Trigonal Co2AgCu2In from first principles

Co2AgCu2In was built from Ni2AgCu2In (P3m1; itself made from Ni2In by substitution) by replacing Ni by Co.

Method
The geometry is from PBEsol (GPAW, 650 eV cutoff) under symmetry constraints. Single-point runs followed with r2SCAN (VASP).

Computing times, on virtual CPUs of a shared AMD EPYC server
Method | k-points | One run
PBEsol (GPAW) | 11×11×8 | 2.4 min on 8 CPUs
r2SCAN (VASP) | 11×11×8 | not given
One run is the wall time to compute the 6-atom cell from scratch, at fixed geometry with those k-points, plus any analysis of its bands, orbitals and charges, which differs between methods.

A machine-learned potential finds that this structure, once disturbed, distorts and gains at least 36 meV per atom. The density of states is a broadened average over interpolated bands, and can be 20% or more from the value at the Fermi level itself. Bulk Co2AgCu2In was computed with parallel spins. At its relaxed geometry under PBEsol, the lower of two antiparallel starts ends within 15 meV per magnetic atom, so the true order is left open.

Structure
The crystal is trigonal (P3m1). Its primitive cell in extended XYZ format, in Å:
6
Lattice="4.2043 0 0 -2.1022 3.6411 0 0 0 5.2218" pbc="T T T"
Co 0 2.427 5.167
Co 0 0 3.469
Cu 0 2.427 2.56
Cu 2.102 1.214 1.803
Ag 0 0 0.926
In 2.102 1.214 4.351

Properties
Formation energy (eV/atom): PBEsol gives 0.260
Spin moment per atom (μB): PBEsol gives 0.36, r2SCAN gives 0.50
Volume per atom (Å³): PBEsol gives 13.32
Density of states at E_F (states/eV per atom): PBEsol gives 1.10, r2SCAN gives 0.79

It has no band gap in PBEsol, and the states at the Fermi level are mainly Co d. The machine-learned potential SevenNet-0 has no result, as it relaxes the crystal to another structure.

Stability
In PBEsol it is unstable against its elements.